Relaxed structures: Sc5Pb4

In Sc5Pb4, every Pb atom was replaced by Si, Ga or Sn. Each began in the structure of Sc5Pb4, and the atoms and the lattice relaxed within its symmetry.

Sc5Pb4 (C2/m), relaxed in r2SCAN (our DFT code):
{"group": "C2/m", "cell": {"a": 11.356, "b": 4.359, "c": 9.972, "beta": 117.57}, "sites": [["Pb", "4i", 0.0128, 0, 0.3361], ["Pb", "4i", 0.184, 0.5, 0.2032], ["Sc", "2a", 0, 0, 0], ["Sc", "4i", 0.1507, 0.5, 0.872], ["Sc", "4i", 0.1633, 0.5, 0.5507]]}

Sc5Pb4 (C2/m), relaxed in PBEsol (our DFT code):
{"group": "C2/m", "cell": {"a": 11.178, "b": 4.332, "c": 9.817, "beta": 117.06}, "sites": [["Pb", "4i", 0.0103, 0, 0.3351], ["Pb", "4i", 0.1822, 0.5, 0.2069], ["Sc", "2a", 0, 0, 0], ["Sc", "4i", 0.1531, 0.5, 0.8748], ["Sc", "4i", 0.1632, 0.5, 0.549]]}

Sc5Pb4 (C2/m), relaxed in GAM (VASP):
{"group": "C2/m", "cell": {"a": 11.257, "b": 4.479, "c": 10.043, "beta": 115.92}, "sites": [["Pb", "4i", 0.0056, 0, 0.3335], ["Pb", "4i", 0.1765, 0.5, 0.2137], ["Sc", "2a", 0, 0, 0], ["Sc", "4i", 0.1591, 0.5, 0.8815], ["Sc", "4i", 0.1632, 0.5, 0.5489]]}

Sc5Pb4 (C2/m), relaxed in r2SCAN+SOC (our DFT code):
{"group": "C2/m", "cell": {"a": 11.373, "b": 4.333, "c": 9.997, "beta": 117.92}, "sites": [["Pb", "4i", 0.0147, 0, 0.3371], ["Pb", "4i", 0.1841, 0.5, 0.2008], ["Sc", "2a", 0, 0, 0], ["Sc", "4i", 0.1498, 0.5, 0.871], ["Sc", "4i", 0.1639, 0.5, 0.5524]]}

Sc5Pb4 (C2/m), relaxed in HSE06 (our DFT code):
{"group": "C2/m", "cell": {"a": 11.332, "b": 4.351, "c": 9.984, "beta": 117.53}, "sites": [["Pb", "4i", 0.0134, 0, 0.3365], ["Pb", "4i", 0.1838, 0.5, 0.2028], ["Sc", "2a", 0, 0, 0], ["Sc", "4i", 0.1501, 0.5, 0.8716], ["Sc", "4i", 0.1632, 0.5, 0.5512]]}

Sc5Pb4 (C2/m), relaxed in LDA (SIESTA):
{"group": "C2/m", "cell": {"a": 11.062, "b": 4.298, "c": 9.712, "beta": 116.96}, "sites": [["Pb", "4i", 0.0096, 0, 0.3348], ["Pb", "4i", 0.1816, 0.5, 0.2075], ["Sc", "2a", 0, 0, 0], ["Sc", "4i", 0.154, 0.5, 0.8759], ["Sc", "4i", 0.1629, 0.5, 0.5483]]}

Sc5Si4 (C2/m), relaxed in r2SCAN (our DFT code):
{"group": "C2/m", "cell": {"a": 9.9, "b": 4.057, "c": 9.093, "beta": 112.34}, "sites": [["Sc", "2a", 0, 0, 0], ["Sc", "4i", 0.0977, 0, 0.3894], ["Sc", "4i", 0.2457, 0, 0.8292], ["Si", "4i", 0.0476, 0.5, 0.8337], ["Si", "4i", 0.1232, 0.5, 0.609]]}

Sc5Si4 (C2/m), relaxed in PBEsol (our DFT code):
{"group": "C2/m", "cell": {"a": 9.813, "b": 4.014, "c": 9.037, "beta": 112.6}, "sites": [["Sc", "2a", 0, 0, 0], ["Sc", "4i", 0.0977, 0, 0.3895], ["Sc", "4i", 0.2465, 0, 0.8302], ["Si", "4i", 0.0476, 0.5, 0.8339], ["Si", "4i", 0.1239, 0.5, 0.6091]]}

Sc5Si4 (C2/m), relaxed in HSE06 (our DFT code):
{"group": "C2/m", "cell": {"a": 9.895, "b": 4.058, "c": 9.05, "beta": 112.1}, "sites": [["Sc", "2a", 0, 0, 0], ["Sc", "4i", 0.0976, 0, 0.389], ["Sc", "4i", 0.2448, 0, 0.8275], ["Si", "4i", 0.0472, 0.5, 0.8341], ["Si", "4i", 0.1238, 0.5, 0.6082]]}

Sc5Ga4 (C2/m), relaxed in PBEsol (our DFT code) (doubtful: two programs disagree under PBEsol):
{"group": "C2/m", "cell": {"a": 10.36, "b": 4.497, "c": 8.9, "beta": 124.38}, "sites": [["Ga", "4i", 0.0119, 0, 0.6565], ["Ga", "4i", 0.1897, 0.5, 0.2105], ["Sc", "2a", 0, 0, 0], ["Sc", "4i", 0.1391, 0.5, 0.8699], ["Sc", "4i", 0.1737, 0.5, 0.5533]]}

Sc5Ga4 (C2/m), relaxed in GAM (VASP):
{"group": "C2/m", "cell": {"a": 10.468, "b": 4.707, "c": 8.883, "beta": 125.62}, "sites": [["Ga", "4i", 0.0073, 0, 0.6596], ["Ga", "4i", 0.185, 0.5, 0.2223], ["Sc", "2a", 0, 0, 0], ["Sc", "4i", 0.1438, 0.5, 0.8791], ["Sc", "4i", 0.1732, 0.5, 0.5543]]}

Sc5Ga4 (C2/m), relaxed in r2SCAN+SOC (our DFT code):
{"group": "C2/m", "cell": {"a": 10.475, "b": 4.487, "c": 9.087, "beta": 124.26}, "sites": [["Ga", "4i", 0.0123, 0, 0.6545], ["Ga", "4i", 0.1922, 0.5, 0.2065], ["Sc", "2a", 0, 0, 0], ["Sc", "4i", 0.1371, 0.5, 0.8669], ["Sc", "4i", 0.1738, 0.5, 0.5546]]}

Sc5Ga4 (C2/m), relaxed in HSE06 (our DFT code):
{"group": "C2/m", "cell": {"a": 10.665, "b": 4.519, "c": 8.947, "beta": 124.26}, "sites": [["Ga", "4i", 0.0169, 0, 0.6621], ["Ga", "4i", 0.1898, 0.5, 0.2135], ["Sc", "2a", 0, 0, 0], ["Sc", "4i", 0.1432, 0.5, 0.8739], ["Sc", "4i", 0.1682, 0.5, 0.5478]]}

Sc5Ga4 (C2/m), relaxed in LDA (SIESTA):
{"group": "C2/m", "cell": {"a": 10.255, "b": 4.457, "c": 8.76, "beta": 124.53}, "sites": [["Ga", "4i", 0.0128, 0, 0.6579], ["Ga", "4i", 0.1883, 0.5, 0.2111], ["Sc", "2a", 0, 0, 0], ["Sc", "4i", 0.1414, 0.5, 0.8716], ["Sc", "4i", 0.1734, 0.5, 0.5529]]}

Sc5Sn4 (C2/m), relaxed in r2SCAN (our DFT code):
{"group": "C2/m", "cell": {"a": 11.038, "b": 4.343, "c": 9.72, "beta": 117.46}, "sites": [["Sc", "2a", 0, 0, 0], ["Sc", "4i", 0.1508, 0.5, 0.8721], ["Sc", "4i", 0.1626, 0.5, 0.5479], ["Sn", "4i", 0.0081, 0, 0.3358], ["Sn", "4i", 0.1846, 0.5, 0.2063]]}

Sc5Sn4 (C2/m), relaxed in PBEsol (our DFT code):
{"group": "C2/m", "cell": {"a": 10.876, "b": 4.31, "c": 9.578, "beta": 117.23}, "sites": [["Sc", "2a", 0, 0, 0], ["Sc", "4i", 0.1531, 0.5, 0.8745], ["Sc", "4i", 0.1627, 0.5, 0.5471], ["Sn", "4i", 0.0062, 0, 0.335], ["Sn", "4i", 0.1827, 0.5, 0.2094]]}

Sc5Sn4 (C2/m), relaxed in HSE06 (our DFT code):
{"group": "C2/m", "cell": {"a": 11.019, "b": 4.338, "c": 9.726, "beta": 117.48}, "sites": [["Sc", "2a", 0, 0, 0], ["Sc", "4i", 0.1501, 0.5, 0.8712], ["Sc", "4i", 0.1623, 0.5, 0.548], ["Sn", "4i", 0.0091, 0, 0.336], ["Sn", "4i", 0.1846, 0.5, 0.2053]]}

Sc5Ga4 (C2/m), held on the lattice of Sc5Pb4, relaxed in r2SCAN (our DFT code):
{"group": "C2/m", "cell": {"a": 11.354, "b": 4.356, "c": 9.978, "beta": 117.52}, "sites": [["Ga", "4i", 0.0263, 0, 0.6489], ["Ga", "4i", 0.1983, 0.5, 0.1971], ["Sc", "2a", 0, 0, 0], ["Sc", "4i", 0.1446, 0.5, 0.8608], ["Sc", "4i", 0.1562, 0.5, 0.5453]]}

Sc5Ga4 (C2/m), held on the lattice of Sc5Pb4, relaxed in PBEsol (our DFT code):
{"group": "C2/m", "cell": {"a": 11.179, "b": 4.332, "c": 9.817, "beta": 117.06}, "sites": [["Ga", "4i", 0.0254, 0, 0.6506], ["Ga", "4i", 0.1949, 0.5, 0.201], ["Sc", "2a", 0, 0, 0], ["Sc", "4i", 0.1458, 0.5, 0.8632], ["Sc", "4i", 0.1573, 0.5, 0.5436]]}

Sc5Ga4 (C2/m), held on the lattice of Sc5Pb4, relaxed in HSE06 (our DFT code):
{"group": "C2/m", "cell": {"a": 11.33, "b": 4.349, "c": 9.985, "beta": 117.5}, "sites": [["Ga", "4i", 0.0228, 0, 0.6513], ["Ga", "4i", 0.1981, 0.5, 0.2005], ["Sc", "2a", 0, 0, 0], ["Sc", "4i", 0.1443, 0.5, 0.8611], ["Sc", "4i", 0.1573, 0.5, 0.547]]}
